Y3CuZn2 (P-3m1)

Y3CuZn2 was derived from Y3AuZn2 (P-3m1) by replacing Au by Cu.

r2SCAN: meta-GGA DFT, gave the structure
PBEsol: plane-wave DFT, relaxed for itself

Computing times, on virtual CPUs of a shared AMD EPYC server
Method | k-points | One run
r2SCAN | 8×8×6 | 42 s on 1 CPU
PBEsol | 8×8×6 | 26 s on 1 CPU
r2SCAN+SOC | 8×8×6 | 2.1 min on 2 CPUs
HSE12s | 7×7×5 | 42 s on 4 CPUs
HSE06 | 7×7×5 | 37 s on 4 CPUs
One run is the wall time to compute the 6-atom cell from scratch, at fixed geometry with those k-points, plus any analysis of its bands, orbitals and charges, which differs between methods.

The plasma energy is the unscreened one, from the bands' slopes on the Fermi surface, which was sampled on a fine grid of its own, and not on the k-mesh. It is not the plasmon's energy, which is shifted by transitions between bands. Among metals that have been measured, Drude fits to optical data mostly come within 10% of such values for simple and noble metals. They are up to about 40% lower for transition metals and their compounds, and lower still for strongly correlated ones. The mean over directions is a root mean square. The resistivity is only the part that phonons cause in a perfect, ordered crystal, by the Boltzmann equation with harmonic phonons and no thermal expansion. In tests, half of 74 compounds measured 1.1 to 2 times r2SCAN's value, or 1.2 to 2.1 times PBEsol's, in part from their defects. A quarter measured more, carbides often several times as much, and a few about a third less than was computed. With a mean free path under about 3 nm a real metal's resistivity begins to saturate. That is left out, and may be why PBEsol puts titanium's and vanadium's about 25% high. The mean over directions is the inverse of the mean conductivity, and is near a polycrystal's value.

Method | Formation energy (eV/atom) | Volume per atom (Å³) | Resistivity from phonons at 300 K (mean over directions), in μΩ cm | Drude plasma energy (mean over directions), in eV
r2SCAN | −0.341 | 22.03 | n/a | 3.77
PBEsol | −0.303 | 21.24 | 80.3 | 3.14

It has no band gap in r2SCAN. It has none in HSE12s or HSE06 either.

At 0 K, r2SCAN finds no imaginary vibration in a supercell of 108 atoms.

The crystal is trigonal (P-3m1). Its primitive cell in extended XYZ format, in Å:
6
Lattice="4.9879 0 0 -2.494 4.3197 0 0 0 6.1345" pbc="T T T"
Zn 0 2.88 5.167
Zn 2.494 1.44 0.967
Y 0 0 0
Y 0 2.88 2.09
Y 2.494 1.44 4.045
Cu 0 0 3.067